Relaxed structures: AgPb

Films of AgPb with (110) faces were cut to different thicknesses. Each has the bulk's composition, and bare surfaces. The in-plane lattice was held at the bulk's, and all atoms relaxed.

The (110) surface of AgPb (Pm-3m), 10.3 Å film, relaxed in PBE (VASP):
8
Lattice="5.1793 0 0 0 3.6623 0 0 0 20.7579" pbc="T T F"
Pb 2.59 0 6.434
Ag 0 1.831 6.658
Ag 2.59 1.831 8.948
Pb 0 0 9.141
Pb 2.59 0 11.617
Ag 0 1.831 11.81
Ag 2.59 1.831 14.1
Pb 0 0 14.324
